AlInB2N4 (P3m1)

AlInB2N4 was modelled from AlBN2 (P3m1; itself made from AlN by substitution) by making a 1 + 1 superlattice of Al and In (0001) planes.

Method
PBEsol: plane-wave DFT (VASP), gave the structure
G0W0@PBE: many-body GW (VASP), at the PBEsol geometry
MACE-MPA-0: machine-learned potential, relaxed for itself

Computing times, on virtual CPUs of a shared server
Method | k-points | One run
PBEsol (VASP) | 11×11×3 | not given
r2SCAN (GPAW) | 11×11×3 | 2.8 min on 2 CPUs
HSE06@PBE (GPAW) | 6×6×2 | 2.7 min on 2 CPUs
G0W0@PBE (VASP) | 5×5×1 | not given
MACE-MPA-0 | n/a | under 1 s on 1 CPU
One run is the wall time to compute the 8-atom cell from scratch, at fixed geometry with those k-points, plus any analysis of its bands, orbitals and charges, which differs between methods.

A machine-learned potential finds that this structure, once disturbed, distorts and gains at least 333 meV per atom. The G0W0@PBE gap is rough, as its k-mesh is coarse.

Structure
The crystal is trigonal (P3m1). Its primitive cell in extended XYZ format, in Å:
8
Lattice="2.9376 0 0 -1.4688 2.544 0 0 0 9.8849" pbc="T T T"
B 0 0 2.414
B 0 0 7.665
N 0 0 3.887
N 0 0 9.165
N 0 1.696 1.874
N 0 1.696 7.148
In 0 1.696 5.009
Al 0 1.696 0.005

Al has 4 N at 1.84 to 1.87 Å; In has 4 N at 2.03 to 2.14 Å; B has 4 N at 1.47 to 1.78 Å.

Properties
Property | Method and value
Band gap (eV) | PBEsol gives 0.88, G0W0@PBE gives 1.88
Formation energy (eV/atom) | PBEsol gives −0.481, MACE-MPA-0 gives −0.396
Volume per atom (Å³) | PBEsol gives 9.23, MACE-MPA-0 gives 9.43
Bulk modulus (GPa) | MACE-MPA-0 gives 197
Harmonic-mean electron mass (m_e) | PBEsol gives 0.477
Harmonic-mean hole mass (m_e) | PBEsol gives 0.85

In PBEsol the gap is direct in this ordered cell; the valence edge is mainly N p. RPBE in the program Quantum ESPRESSO disagrees on the formation energy, giving −0.170 eV/atom.

Stability
At 0 K, MACE-MPA-0 finds no imaginary vibration in a supercell of 32 atoms.